Relaxed structures: C6H4BClF3NO2

In C6H4BClF3NO2, every N atom was replaced by P or As. Each began in the structure of C6H4BClF3NO2, and the atoms and the lattice relaxed within its symmetry.

C6H4BClF3NO2 (C2/c), relaxed in r2SCAN+D3(BJ) (our DFT code):
{"group": "C2/c", "cell": {"a": 23.353, "b": 7.736, "c": 9.311, "beta": 94.63}, "sites": [["B", "8f", 0.1315, 0.4984, 0.188], ["C", "8f", 0.0354, 0.2415, 0.073], ["C", "8f", 0.0894, 0.1785, 0.1549], ["C", "8f", 0.095, 0.003, 0.1838], ["C", "8f", 0.1319, 0.2942, 0.2098], ["C", "8f", 0.1775, 0.2237, 0.2966], ["C", "8f", 0.1781, 0.0475, 0.3229], ["Cl", "8f", 0.232, 0.0406, 0.9393], ["F", "8f", 0.0096, 0.137, 0.4066], ["F", "8f", 0.0209, 0.3999, 0.1153], ["F", "8f", 0.0395, 0.2482, 0.9293], ["H", "8f", 0.063, 0.0893, 0.6421], ["H", "8f", 0.1272, 0.4939, 0.4737], ["H", "8f", 0.1404, 0.2804, 0.7966], ["H", "8f", 0.2111, 0.3047, 0.3467], ["N", "8f", 0.1389, 0.0619, 0.767], ["O", "8f", 0.1262, 0.4208, 0.5595], ["O", "8f", 0.1398, 0.4085, 0.812]]}

C6H4BClF3NO2 (C2/c), relaxed in rVV10 (our DFT code):
{"group": "C2/c", "cell": {"a": 22.864, "b": 7.786, "c": 9.361, "beta": 94.41}, "sites": [["B", "8f", 0.1318, 0.498, 0.1886], ["C", "8f", 0.0338, 0.2407, 0.0718], ["C", "8f", 0.0892, 0.1783, 0.1537], ["C", "8f", 0.095, 0.0027, 0.1822], ["C", "8f", 0.1324, 0.2943, 0.2102], ["C", "8f", 0.1786, 0.224, 0.2989], ["C", "8f", 0.179, 0.0482, 0.3264], ["Cl", "8f", 0.2327, 0.0394, 0.9484], ["F", "8f", 0.0129, 0.1345, 0.4077], ["F", "8f", 0.0181, 0.4001, 0.1143], ["F", "8f", 0.038, 0.2474, 0.9263], ["H", "8f", 0.0628, 0.09, 0.6385], ["H", "8f", 0.1269, 0.4931, 0.4737], ["H", "8f", 0.1408, 0.2801, 0.7981], ["H", "8f", 0.2128, 0.3054, 0.3501], ["N", "8f", 0.1394, 0.0618, 0.7681], ["O", "8f", 0.1257, 0.4199, 0.5603], ["O", "8f", 0.1404, 0.4089, 0.8133]]}

C6H4BClF3NO2 (C2/c), relaxed in r2SCAN+D3(BJ)-ATM (our DFT code):
{"group": "C2/c", "cell": {"a": 23.612, "b": 7.744, "c": 9.325, "beta": 94.99}, "sites": [["B", "8f", 0.1316, 0.4981, 0.1881], ["C", "8f", 0.036, 0.2425, 0.0738], ["C", "8f", 0.0895, 0.1789, 0.1559], ["C", "8f", 0.0948, 0.0037, 0.1849], ["C", "8f", 0.1319, 0.2941, 0.2102], ["C", "8f", 0.1772, 0.2232, 0.2964], ["C", "8f", 0.1778, 0.0472, 0.3224], ["Cl", "8f", 0.2318, 0.0414, 0.9373], ["F", "8f", 0.0086, 0.1386, 0.4067], ["F", "8f", 0.0219, 0.4009, 0.1162], ["F", "8f", 0.04, 0.2495, 0.9304], ["H", "8f", 0.0629, 0.0881, 0.6438], ["H", "8f", 0.1276, 0.4948, 0.4739], ["H", "8f", 0.1401, 0.2806, 0.7964], ["H", "8f", 0.2108, 0.3039, 0.3459], ["N", "8f", 0.1387, 0.0617, 0.7674], ["O", "8f", 0.1268, 0.4217, 0.5595], ["O", "8f", 0.1395, 0.4084, 0.8119]]}

C6H4BClF3NO2 (C2/c), relaxed in HSE06+D3 (VASP):
{"group": "C2/c", "cell": {"a": 24.29, "b": 7.746, "c": 9.315, "beta": 96.68}, "sites": [["B", "8f", 0.1318, 0.4969, 0.1869], ["C", "8f", 0.037, 0.2451, 0.0748], ["C", "8f", 0.0894, 0.1796, 0.1579], ["C", "8f", 0.0943, 0.0048, 0.1884], ["C", "8f", 0.1319, 0.293, 0.2101], ["C", "8f", 0.1771, 0.2212, 0.2947], ["C", "8f", 0.1774, 0.0457, 0.3227], ["Cl", "8f", 0.2311, 0.0425, 0.9348], ["F", "8f", 0.0069, 0.1435, 0.4075], ["F", "8f", 0.0244, 0.4042, 0.1178], ["F", "8f", 0.0399, 0.2526, 0.931], ["H", "8f", 0.0622, 0.0858, 0.6486], ["H", "8f", 0.1293, 0.497, 0.4715], ["H", "8f", 0.1389, 0.2811, 0.7968], ["H", "8f", 0.2109, 0.3009, 0.342], ["N", "8f", 0.1378, 0.0612, 0.77], ["O", "8f", 0.1288, 0.4247, 0.5578], ["O", "8f", 0.1381, 0.4087, 0.8108]]}

C6H4BClF3PO2 (C2/c), relaxed in rVV10 (our DFT code):
{"group": "C2/c", "cell": {"a": 22.97, "b": 8.681, "c": 9.48, "beta": 90.91}, "sites": [["B", "8f", 0.119, 0.4864, 0.1786], ["C", "8f", 0.028, 0.2494, 0.0626], ["C", "8f", 0.084, 0.1956, 0.1342], ["C", "8f", 0.0911, 0.0361, 0.1437], ["C", "8f", 0.1236, 0.3038, 0.192], ["C", "8f", 0.1722, 0.252, 0.2718], ["C", "8f", 0.1854, 0.0983, 0.2986], ["Cl", "8f", 0.2461, 0.0577, 0.4069], ["F", "8f", 0.011, 0.3918, 0.1049], ["F", "8f", 0.0174, 0.1516, 0.4084], ["F", "8f", 0.0317, 0.2526, 0.9179], ["H", "8f", 0.0582, 0.0381, 0.5955], ["H", "8f", 0.1145, 0.4878, 0.4677], ["H", "8f", 0.1291, 0.3226, 0.7911], ["H", "8f", 0.2011, 0.3386, 0.3183], ["O", "8f", 0.114, 0.4303, 0.558], ["O", "8f", 0.1258, 0.4347, 0.8049], ["P", "8f", 0.1467, 0.0603, 0.7325]]}

C6H4BClF3PO2 (C2/c), relaxed in r2SCAN+D3(BJ)-ATM (our DFT code):
{"group": "C2/c", "cell": {"a": 23.459, "b": 8.705, "c": 9.469, "beta": 92.3}, "sites": [["B", "8f", 0.1197, 0.4854, 0.1792], ["C", "8f", 0.0295, 0.2529, 0.0646], ["C", "8f", 0.0841, 0.1975, 0.1381], ["C", "8f", 0.0903, 0.0393, 0.1495], ["C", "8f", 0.1237, 0.304, 0.1941], ["C", "8f", 0.172, 0.2522, 0.2722], ["C", "8f", 0.185, 0.0995, 0.298], ["Cl", "8f", 0.2462, 0.059, 0.4006], ["F", "8f", 0.0139, 0.3925, 0.1076], ["F", "8f", 0.0144, 0.1574, 0.411], ["F", "8f", 0.0335, 0.2588, 0.9227], ["H", "8f", 0.0571, 0.0332, 0.6031], ["H", "8f", 0.1153, 0.491, 0.4692], ["H", "8f", 0.1298, 0.3251, 0.7893], ["H", "8f", 0.2011, 0.3375, 0.3173], ["O", "8f", 0.1149, 0.434, 0.5582], ["O", "8f", 0.1266, 0.4352, 0.804], ["P", "8f", 0.1453, 0.0567, 0.7364]]}

C6H4BClF3PO2 (C2/c), relaxed in HSE06+D3 (VASP):
{"group": "C2/c", "cell": {"a": 24.221, "b": 8.716, "c": 9.455, "beta": 94.58}, "sites": [["B", "8f", 0.1219, 0.4831, 0.1775], ["C", "8f", 0.0311, 0.2586, 0.0652], ["C", "8f", 0.0838, 0.1985, 0.1416], ["C", "8f", 0.0878, 0.0408, 0.1571], ["C", "8f", 0.1245, 0.3018, 0.1945], ["C", "8f", 0.1721, 0.2474, 0.2719], ["C", "8f", 0.1834, 0.0946, 0.3006], ["Cl", "8f", 0.2438, 0.0501, 0.4008], ["F", "8f", 0.0125, 0.1657, 0.4168], ["F", "8f", 0.0174, 0.398, 0.1109], ["F", "8f", 0.0347, 0.2686, 0.9235], ["H", "8f", 0.0539, 0.0297, 0.613], ["H", "8f", 0.1187, 0.4937, 0.4656], ["H", "8f", 0.1317, 0.3262, 0.7882], ["H", "8f", 0.2023, 0.3308, 0.3144], ["O", "8f", 0.1183, 0.438, 0.5554], ["O", "8f", 0.1285, 0.4362, 0.8024], ["P", "8f", 0.1414, 0.0571, 0.7445]]}

C6H4BClF3AsO2 (C2/c), relaxed in rVV10 (our DFT code):
{"group": "C2/c", "cell": {"a": 23.373, "b": 8.642, "c": 9.508, "beta": 91.24}, "sites": [["As", "8f", 0.1566, 0.0727, 0.7118], ["B", "8f", 0.1127, 0.4857, 0.1927], ["C", "8f", 0.0285, 0.241, 0.0648], ["C", "8f", 0.0853, 0.192, 0.1315], ["C", "8f", 0.0952, 0.0329, 0.1284], ["C", "8f", 0.1219, 0.3031, 0.1951], ["C", "8f", 0.172, 0.257, 0.2706], ["C", "8f", 0.191, 0.1063, 0.2893], ["Cl", "8f", 0.2465, 0.4233, 0.6087], ["F", "8f", 0.0114, 0.3855, 0.102], ["F", "8f", 0.0149, 0.1428, 0.3981], ["F", "8f", 0.0293, 0.2368, 0.9196], ["H", "8f", 0.0637, 0.0413, 0.576], ["H", "8f", 0.1082, 0.4723, 0.4852], ["H", "8f", 0.1131, 0.3312, 0.8173], ["H", "8f", 0.1976, 0.3483, 0.3203], ["O", "8f", 0.1078, 0.4208, 0.5784], ["O", "8f", 0.1154, 0.444, 0.8241]]}

C6H4BClF3AsO2 (C2/c), relaxed in r2SCAN+D3(BJ)-ATM (our DFT code):
{"group": "C2/c", "cell": {"a": 23.656, "b": 8.805, "c": 9.492, "beta": 92.85}, "sites": [["As", "8f", 0.1514, 0.0611, 0.7209], ["B", "8f", 0.1149, 0.4846, 0.1877], ["C", "8f", 0.0282, 0.2519, 0.0658], ["C", "8f", 0.0837, 0.1989, 0.1354], ["C", "8f", 0.0912, 0.0429, 0.1376], ["C", "8f", 0.122, 0.3056, 0.195], ["C", "8f", 0.1718, 0.2587, 0.2691], ["C", "8f", 0.1893, 0.1103, 0.2897], ["Cl", "8f", 0.2474, 0.42, 0.6139], ["F", "8f", 0.0131, 0.391, 0.1066], ["F", "8f", 0.0147, 0.158, 0.4042], ["F", "8f", 0.0296, 0.2539, 0.9234], ["H", "8f", 0.0584, 0.0279, 0.5886], ["H", "8f", 0.111, 0.4811, 0.4799], ["H", "8f", 0.1191, 0.3332, 0.8054], ["H", "8f", 0.199, 0.3465, 0.3156], ["O", "8f", 0.1106, 0.4289, 0.5708], ["O", "8f", 0.1189, 0.4424, 0.816]]}

C6H4BClF3AsO2 (C2/c), relaxed in HSE06+D3 (VASP):
{"group": "C2/c", "cell": {"a": 24.088, "b": 8.916, "c": 9.494, "beta": 94.51}, "sites": [["As", "8f", 0.1439, 0.0576, 0.7309], ["B", "8f", 0.1179, 0.4822, 0.1771], ["C", "8f", 0.0279, 0.2626, 0.0633], ["C", "8f", 0.0816, 0.2032, 0.1357], ["C", "8f", 0.0858, 0.0489, 0.1445], ["C", "8f", 0.1221, 0.3049, 0.1901], ["C", "8f", 0.1711, 0.255, 0.2644], ["C", "8f", 0.186, 0.1076, 0.2909], ["Cl", "8f", 0.2483, 0.0735, 0.3867], ["F", "8f", 0.0148, 0.3992, 0.1093], ["F", "8f", 0.0157, 0.1726, 0.4153], ["F", "8f", 0.03, 0.2716, 0.9214], ["H", "8f", 0.0516, 0.0187, 0.5993], ["H", "8f", 0.1152, 0.4892, 0.4668], ["H", "8f", 0.1252, 0.3338, 0.7904], ["H", "8f", 0.2002, 0.34, 0.3067], ["O", "8f", 0.1151, 0.4371, 0.5576], ["O", "8f", 0.1229, 0.4413, 0.8032]]}
